Relaxed structures: CdTe

In CdTe, one Te atom in 16 was replaced by As, Sb or Bi. All runs used one cell of 32 atoms, in which the atoms and the lattice relaxed.

As substituting for Te in CdTe (F-43m), 1 in 16, relaxed in PBEsol (VASP):
{"group": "I-43m", "cell": {"a": 12.915}, "sites": [["As", "2a", 0, 0, 0], ["Cd", "8c", 0.1152, 0.1152, 0.8848], ["Cd", "24g", 0.1257, 0.1257, 0.374], ["Te", "6b", 0, 0, 0.5], ["Te", "24g", 0.0018, 0.2483, 0.7517]]}

Sb substituting for Te in CdTe (F-43m), 1 in 16, relaxed in PBEsol (VASP):
{"group": "I-43m", "cell": {"a": 12.97}, "sites": [["Cd", "8c", 0.1218, 0.1218, 0.8782], ["Cd", "24g", 0.1247, 0.1247, 0.3739], ["Sb", "2a", 0, 0, 0], ["Te", "6b", 0, 0, 0.5], ["Te", "24g", 0.0011, 0.2502, 0.7498]]}
